Relaxed structures: ZrO2

The crystal structure of ZrO2 was changed from C2/m to anatase, Pnma, fluorite or rutile. The composition was held, and the atoms and the lattice relaxed within each structure's symmetry.

ZrO2 (C2/m), relaxed in LDA (CP2K):
{"group": "C2/m", "cell": {"a": 13.126, "b": 3.935, "c": 6.979, "beta": 107.18}, "sites": [["O", "4i", 0.0589, 0, 0.3794], ["O", "4i", 0.1285, 0, 0.0041], ["O", "4i", 0.1451, 0.5, 0.7105], ["O", "4i", 0.2405, 0.5, 0.3565], ["Zr", "4i", 0.1013, 0, 0.711], ["Zr", "4i", 0.1923, 0, 0.2885]]}
